Relaxed structures: Ca2SiO4

Films of Ca2SiO4 with (100) faces were cut to different thicknesses. Each has the bulk's composition, and bare surfaces. The in-plane lattice was held at the bulk's, and all atoms relaxed.

The (100) surface of Ca2SiO4 (I4/mmm), 3.6 Å film, relaxed in HSE06 (our DFT code):
14
Lattice="11.6246 0 0 0 3.5669 0 0 0 14.7827" pbc="T T F"
O 0 0 6.039
Ca 1.794 1.783 6.488
Ca 9.83 1.783 6.488
O 5.812 0 6.822
O 4.088 1.783 6.814
O 7.536 1.783 6.814
Si 5.812 1.783 7.039
Si 0 0 7.744
O 1.724 0 7.968
O 9.901 0 7.968
O 0 1.783 7.961
Ca 4.018 0 8.294
Ca 7.607 0 8.294
O 5.812 1.783 8.744

The (100) surface of Ca2SiO4 (I4/mmm), 3.6 Å film, relaxed in PBEsol (our DFT code):
14
Lattice="11.5783 0 0 0 3.5654 0 0 0 14.7827" pbc="T T F"
O 0 0 6.052
Ca 1.784 1.783 6.499
Ca 9.795 1.783 6.499
O 5.789 0 6.791
O 4.052 1.783 6.806
O 7.526 1.783 6.806
Si 5.789 1.783 7.016
Si 0 0 7.766
O 1.737 0 7.977
O 9.842 0 7.977
O 0 1.783 7.992
Ca 4.006 0 8.284
Ca 7.573 0 8.284
O 5.789 1.783 8.73

The (100) surface of Ca2SiO4 (I4/mmm), 3.6 Å film, relaxed in r2SCAN (our DFT code):
14
Lattice="11.6388 0 0 0 3.5666 0 0 0 14.7827" pbc="T T F"
O 0 0 6.044
Ca 1.799 1.783 6.484
Ca 9.84 1.783 6.484
O 5.819 0 6.815
O 4.089 1.783 6.811
O 7.55 1.783 6.811
Si 5.819 1.783 7.031
Si 0 0 7.751
O 1.73 0 7.972
O 9.908 0 7.972
O 0 1.783 7.968
Ca 4.02 0 8.299
Ca 7.619 0 8.299
O 5.819 1.783 8.739

The (100) surface of Ca2SiO4 (I4/mmm), 3.6 Å film, relaxed in SG4 (VASP):
14
Lattice="11.6084 0 0 0 3.5682 0 0 0 14.7827" pbc="T T F"
O 0 0 6.047
Ca 1.787 1.784 6.495
Ca 9.822 1.784 6.495
O 5.804 0 6.792
O 4.068 1.784 6.802
O 7.541 1.784 6.802
Si 5.804 1.784 7.019
Si 0 0 7.764
O 1.736 0 7.98
O 9.872 0 7.98
O 0 1.784 7.991
Ca 4.017 0 8.288
Ca 7.591 0 8.288
O 5.804 1.784 8.736

The (100) surface of Ca2SiO4 (I4/mmm), 3.6 Å film, relaxed in r2SCAN+D3(BJ) (our DFT code):
14
Lattice="11.6014 0 0 0 3.5515 0 0 0 14.7827" pbc="T T F"
O 0 0 6.055
Ca 1.793 1.776 6.484
Ca 9.809 1.776 6.484
O 5.801 0 6.799
O 4.071 1.776 6.802
O 7.531 1.776 6.802
Si 5.801 1.776 7.017
Si 0 0 7.765
O 1.73 0 7.981
O 9.871 0 7.981
O 0 1.776 7.984
Ca 4.008 0 8.299
Ca 7.593 0 8.299
O 5.801 1.776 8.728

The (100) surface of Ca2SiO4 (I4/mmm), 5.3 Å film, relaxed in HSE06 (our DFT code):
21
Lattice="11.6246 0 0 0 3.5669 0 0 0 16.5654" pbc="T T F"
O 5.812 0 6.428
O 0 0 6.471
O 4.046 1.783 6.529
O 7.578 1.783 6.529
Ca 1.773 1.783 6.604
Si 5.812 1.783 6.587
Ca 9.852 1.783 6.604
Si 0 0 8.283
O 1.826 0 8.283
Ca 4.17 0 8.283
Ca 7.455 0 8.283
O 9.798 0 8.283
O 0 1.783 8.283
O 5.812 1.783 8.283
Ca 1.773 1.783 9.962
O 4.046 1.783 10.037
Si 5.812 1.783 9.978
O 7.578 1.783 10.037
Ca 9.852 1.783 9.962
O 0 0 10.094
O 5.812 0 10.138

The (100) surface of Ca2SiO4 (I4/mmm), 5.3 Å film, relaxed in PBEsol (our DFT code):
21
Lattice="11.5783 0 0 0 3.5654 0 0 0 16.5654" pbc="T T F"
O 5.789 0 6.423
O 0 0 6.467
O 4.012 1.783 6.533
O 7.566 1.783 6.533
Ca 1.764 1.783 6.61
Si 5.789 1.783 6.579
Ca 9.814 1.783 6.61
Si 0 0 8.283
O 1.833 0 8.283
Ca 4.15 0 8.283
Ca 7.429 0 8.283
O 9.746 0 8.283
O 0 1.783 8.283
O 5.789 1.783 8.283
Ca 1.764 1.783 9.955
O 4.012 1.783 10.032
Si 5.789 1.783 9.986
O 7.566 1.783 10.032
Ca 9.814 1.783 9.955
O 0 0 10.099
O 5.789 0 10.142

The (100) surface of Ca2SiO4 (I4/mmm), 5.3 Å film, relaxed in r2SCAN (our DFT code):
21
Lattice="11.6388 0 0 0 3.5666 0 0 0 16.5654" pbc="T T F"
O 5.819 0 6.428
O 0 0 6.468
O 4.047 1.783 6.531
O 7.592 1.783 6.531
Ca 1.774 1.783 6.6
Si 5.819 1.783 6.586
Ca 9.864 1.783 6.6
Si 0 0 8.283
O 1.831 0 8.283
Ca 4.168 0 8.283
Ca 7.47 0 8.283
O 9.808 0 8.283
O 0 1.783 8.283
O 5.819 1.783 8.283
Ca 1.774 1.783 9.965
O 4.047 1.783 10.035
Si 5.819 1.783 9.979
O 7.592 1.783 10.035
Ca 9.864 1.783 9.965
O 0 0 10.097
O 5.819 0 10.137

The (100) surface of Ca2SiO4 (I4/mmm), 5.3 Å film, relaxed in SG4 (VASP):
21
Lattice="11.6084 0 0 0 3.5682 0 0 0 16.5654" pbc="T T F"
O 5.804 0 6.42
O 0 0 6.464
O 4.027 1.784 6.526
O 7.581 1.784 6.526
Ca 1.769 1.784 6.606
Si 5.804 1.784 6.578
Ca 9.839 1.784 6.606
Si 0 0 8.283
O 1.834 0 8.283
Ca 4.163 0 8.283
Ca 7.446 0 8.283
O 9.774 0 8.283
O 0 1.784 8.283
O 5.804 1.784 8.283
Ca 1.769 1.784 9.959
O 4.027 1.784 10.039
Si 5.804 1.784 9.987
O 7.581 1.784 10.039
Ca 9.839 1.784 9.959
O 0 0 10.101
O 5.804 0 10.146

The (100) surface of Ca2SiO4 (I4/mmm), 5.3 Å film, relaxed in r2SCAN+D3(BJ) (our DFT code):
21
Lattice="11.6014 0 0 0 3.5515 0 0 0 16.5654" pbc="T T F"
O 5.801 0 6.42
O 0 0 6.465
O 4.029 1.776 6.532
O 7.572 1.776 6.532
Ca 1.767 1.776 6.597
Si 5.801 1.776 6.584
Ca 9.835 1.776 6.597
Si 0 0 8.283
O 1.826 0 8.283
Ca 4.151 0 8.283
Ca 7.451 0 8.283
O 9.776 0 8.283
O 0 1.776 8.283
O 5.801 1.776 8.283
Ca 1.767 1.776 9.969
O 4.029 1.776 10.033
Si 5.801 1.776 9.981
O 7.572 1.776 10.033
Ca 9.835 1.776 9.969
O 0 0 10.1
O 5.801 0 10.145

The (100) surface of Ca2SiO4 (I4/mmm), 7.1 Å film, relaxed in HSE06 (our DFT code):
28
Lattice="11.6246 0 0 0 3.5669 0 0 0 18.3481" pbc="T T F"
O 0 0 6.313
O 5.812 0 6.598
Ca 1.771 1.783 6.557
O 4.083 1.783 6.629
O 7.542 1.783 6.629
Ca 9.853 1.783 6.557
Si 5.812 1.783 6.752
Si 0 0 8.092
O 1.824 0 8.127
O 9.801 0 8.127
O 0 1.783 8.141
Ca 4.129 0 8.265
Ca 7.495 0 8.265
O 5.812 1.783 8.476
O 0 0 9.872
Ca 1.683 1.783 10.083
Ca 9.942 1.783 10.083
O 5.812 0 10.207
O 3.989 1.783 10.221
O 7.636 1.783 10.221
Si 5.812 1.783 10.257
Si 0 0 11.596
O 1.729 0 11.719
O 9.895 0 11.719
O 0 1.783 11.75
Ca 4.041 0 11.792
Ca 7.584 0 11.792
O 5.812 1.783 12.035

The (100) surface of Ca2SiO4 (I4/mmm), 7.1 Å film, relaxed in PBEsol (our DFT code):
28
Lattice="11.5783 0 0 0 3.5654 0 0 0 18.3481" pbc="T T F"
O 0 0 6.314
O 5.789 0 6.58
Ca 1.766 1.783 6.566
O 4.047 1.783 6.633
O 7.531 1.783 6.633
Ca 9.812 1.783 6.566
Si 5.789 1.783 6.738
Si 0 0 8.094
O 1.829 0 8.132
O 9.749 0 8.132
O 0 1.783 8.153
Ca 4.112 0 8.265
Ca 7.467 0 8.265
O 5.789 1.783 8.468
O 0 0 9.88
Ca 1.678 1.783 10.084
Ca 9.901 1.783 10.084
O 5.789 0 10.195
O 3.96 1.783 10.217
O 7.618 1.783 10.217
Si 5.789 1.783 10.254
Si 0 0 11.61
O 1.742 0 11.715
O 9.836 0 11.715
Ca 4.023 0 11.782
Ca 7.555 0 11.782
O 0 1.783 11.768
O 5.789 1.783 12.034

The (100) surface of Ca2SiO4 (I4/mmm), 7.1 Å film, relaxed in r2SCAN (our DFT code):
28
Lattice="11.6388 0 0 0 3.5666 0 0 0 18.3481" pbc="T T F"
O 0 0 6.316
O 5.819 0 6.593
Ca 1.777 1.783 6.554
O 4.083 1.783 6.629
O 7.556 1.783 6.629
Ca 9.862 1.783 6.554
Si 5.819 1.783 6.747
Si 0 0 8.095
O 1.829 0 8.133
O 9.81 0 8.133
O 0 1.783 8.146
Ca 4.132 0 8.271
Ca 7.507 0 8.271
O 5.819 1.783 8.471
O 0 0 9.877
Ca 1.688 1.783 10.077
Ca 9.951 1.783 10.077
O 5.819 0 10.202
O 3.991 1.783 10.216
O 7.648 1.783 10.216
Si 5.819 1.783 10.253
Si 0 0 11.601
O 1.737 0 11.719
O 9.902 0 11.719
Ca 4.042 0 11.795
Ca 7.597 0 11.795
O 0 1.783 11.755
O 5.819 1.783 12.032

The (100) surface of Ca2SiO4 (I4/mmm), 7.1 Å film, relaxed in SG4 (VASP):
28
Lattice="11.6084 0 0 0 3.5682 0 0 0 18.3481" pbc="T T F"
O 0 0 6.307
O 5.804 0 6.578
Ca 1.77 1.784 6.559
O 4.062 1.784 6.625
O 7.546 1.784 6.625
Ca 9.839 1.784 6.559
Si 5.804 1.784 6.738
Si 0 0 8.091
O 1.83 0 8.129
O 9.779 0 8.129
O 0 1.784 8.15
Ca 4.124 0 8.265
Ca 7.485 0 8.265
O 5.804 1.784 8.469
O 0 0 9.879
Ca 1.681 1.784 10.083
Ca 9.928 1.784 10.083
O 5.804 0 10.198
O 3.974 1.784 10.219
O 7.634 1.784 10.219
Si 5.804 1.784 10.257
Si 0 0 11.61
O 1.742 0 11.723
O 9.866 0 11.723
Ca 4.034 0 11.789
Ca 7.574 0 11.789
O 0 1.784 11.77
O 5.804 1.784 12.041

The (100) surface of Ca2SiO4 (I4/mmm), 7.1 Å film, relaxed in r2SCAN+D3(BJ) (our DFT code):
28
Lattice="11.6014 0 0 0 3.5515 0 0 0 18.3481" pbc="T T F"
O 0 0 6.321
O 5.801 0 6.582
Ca 1.772 1.776 6.555
O 4.063 1.776 6.628
O 7.538 1.776 6.628
Ca 9.83 1.776 6.555
Si 5.801 1.776 6.741
Si 0 0 8.102
O 1.825 0 8.14
O 9.777 0 8.14
O 0 1.776 8.153
Ca 4.117 0 8.273
Ca 7.484 0 8.273
O 5.801 1.776 8.464
O 0 0 9.884
Ca 1.684 1.776 10.075
Ca 9.918 1.776 10.075
O 5.801 0 10.195
O 3.976 1.776 10.208
Si 5.801 1.776 10.246
O 7.626 1.776 10.208
Si 0 0 11.607
O 1.738 0 11.72
O 9.864 0 11.72
Ca 4.029 0 11.793
Ca 7.572 0 11.793
O 0 1.776 11.766
O 5.801 1.776 12.027

The (100) surface of Ca2SiO4 (I4/mmm), 8.9 Å film, relaxed in HSE06 (our DFT code):
35
Lattice="11.6246 0 0 0 3.5669 0 0 0 20.1308" pbc="T T F"
O 0 0 6.411
O 5.812 0 6.467
Ca 1.763 1.783 6.6
O 4.057 1.783 6.552
Si 5.812 1.783 6.633
O 7.568 1.783 6.552
Ca 9.862 1.783 6.6
Si 0 0 8.204
O 1.8 0 8.227
Ca 4.137 0 8.233
Ca 7.487 0 8.233
O 9.824 0 8.227
O 0 1.783 8.257
O 5.812 1.783 8.335
O 0 0 10.065
O 5.812 0 10.065
Ca 1.693 1.783 10.065
O 3.984 1.783 10.065
Si 5.812 1.783 10.065
O 7.641 1.783 10.065
Ca 9.932 1.783 10.065
O 5.812 1.783 11.795
Si 0 0 11.926
O 1.8 0 11.904
Ca 4.137 0 11.898
Ca 7.487 0 11.898
O 9.824 0 11.904
O 0 1.783 11.874
Ca 1.763 1.783 13.531
Si 5.812 1.783 13.497
Ca 9.862 1.783 13.531
O 4.057 1.783 13.579
O 7.568 1.783 13.579
O 0 0 13.72
O 5.812 0 13.664

The (100) surface of Ca2SiO4 (I4/mmm), 8.9 Å film, relaxed in PBEsol (our DFT code):
35
Lattice="11.5783 0 0 0 3.5654 0 0 0 20.1308" pbc="T T F"
O 0 0 6.411
O 5.789 0 6.456
Ca 1.756 1.783 6.61
O 4.022 1.783 6.557
Si 5.789 1.783 6.622
O 7.556 1.783 6.557
Ca 9.822 1.783 6.61
Si 0 0 8.206
O 1.808 0 8.231
Ca 4.118 0 8.235
Ca 7.46 0 8.235
O 9.77 0 8.231
O 0 1.783 8.263
O 5.789 1.783 8.331
O 0 0 10.065
O 5.789 0 10.065
Ca 1.691 1.783 10.065
O 3.957 1.783 10.065
Si 5.789 1.783 10.065
O 7.621 1.783 10.065
Ca 9.887 1.783 10.065
O 5.789 1.783 11.8
Si 0 0 11.924
O 1.808 0 11.9
Ca 4.118 0 11.896
Ca 7.46 0 11.896
O 9.77 0 11.9
O 0 1.783 11.867
Ca 1.756 1.783 13.521
Si 5.789 1.783 13.509
Ca 9.822 1.783 13.521
O 4.022 1.783 13.574
O 7.556 1.783 13.574
O 0 0 13.72
O 5.789 0 13.675

The (100) surface of Ca2SiO4 (I4/mmm), 8.9 Å film, relaxed in r2SCAN (our DFT code):
35
Lattice="11.6388 0 0 0 3.5666 0 0 0 20.1308" pbc="T T F"
O 0 0 6.411
O 5.819 0 6.465
Ca 1.766 1.783 6.597
O 4.057 1.783 6.553
Si 5.819 1.783 6.631
O 7.582 1.783 6.553
Ca 9.873 1.783 6.597
Si 0 0 8.207
O 1.806 0 8.23
Ca 4.137 0 8.236
Ca 7.502 0 8.236
O 9.833 0 8.23
O 0 1.783 8.259
O 5.819 1.783 8.334
O 0 0 10.065
O 5.819 0 10.065
Ca 1.697 1.783 10.065
O 3.986 1.783 10.065
Si 5.819 1.783 10.065
O 7.653 1.783 10.065
Ca 9.941 1.783 10.065
O 5.819 1.783 11.797
Si 0 0 11.924
O 1.806 0 11.901
Ca 4.137 0 11.895
Ca 7.502 0 11.895
O 9.833 0 11.901
O 0 1.783 11.872
Ca 1.766 1.783 13.534
Si 5.819 1.783 13.5
Ca 9.873 1.783 13.534
O 4.057 1.783 13.578
O 7.582 1.783 13.578
O 0 0 13.72
O 5.819 0 13.665

The (100) surface of Ca2SiO4 (I4/mmm), 8.9 Å film, relaxed in SG4 (VASP):
35
Lattice="11.6084 0 0 0 3.5682 0 0 0 20.1308" pbc="T T F"
O 0 0 6.404
O 5.804 0 6.45
O 4.037 1.784 6.547
O 7.572 1.784 6.547
Ca 1.76 1.784 6.603
Si 5.804 1.784 6.618
Ca 9.848 1.784 6.603
Si 0 0 8.204
O 1.809 0 8.229
Ca 4.131 0 8.231
Ca 7.478 0 8.231
O 9.799 0 8.229
O 0 1.784 8.26
O 5.804 1.784 8.329
O 0 0 10.065
O 5.804 0 10.065
Ca 1.695 1.784 10.065
O 3.972 1.784 10.065
Si 5.804 1.784 10.065
O 7.637 1.784 10.065
Ca 9.914 1.784 10.065
O 5.804 1.784 11.802
Si 0 0 11.927
O 1.809 0 11.902
Ca 4.131 0 11.9
Ca 7.478 0 11.9
O 9.799 0 11.902
O 0 1.784 11.87
Ca 1.76 1.784 13.528
Si 5.804 1.784 13.513
Ca 9.848 1.784 13.528
O 4.037 1.784 13.584
O 7.572 1.784 13.584
O 0 0 13.726
O 5.804 0 13.681

The (100) surface of Ca2SiO4 (I4/mmm), 8.9 Å film, relaxed in r2SCAN+D3(BJ) (our DFT code):
35
Lattice="11.6014 0 0 0 3.5515 0 0 0 20.1308" pbc="T T F"
O 0 0 6.416
O 5.801 0 6.46
Ca 1.76 1.776 6.6
O 4.038 1.776 6.559
Si 5.801 1.776 6.632
O 7.563 1.776 6.559
Ca 9.841 1.776 6.6
Si 0 0 8.213
O 1.804 0 8.237
Ca 4.121 0 8.241
Ca 7.48 0 8.241
O 9.797 0 8.237
O 0 1.776 8.264
O 5.801 1.776 8.334
O 0 0 10.065
O 5.801 0 10.065
Ca 1.694 1.776 10.065
O 3.971 1.776 10.065
Si 5.801 1.776 10.065
O 7.63 1.776 10.065
Ca 9.907 1.776 10.065
O 5.801 1.776 11.797
Si 0 0 11.917
O 1.804 0 11.894
Ca 4.121 0 11.89
Ca 7.48 0 11.89
O 9.797 0 11.894
O 0 1.776 11.867
Ca 1.76 1.776 13.531
Si 5.801 1.776 13.499
Ca 9.841 1.776 13.531
O 4.038 1.776 13.572
O 7.563 1.776 13.572
O 0 0 13.715
O 5.801 0 13.671
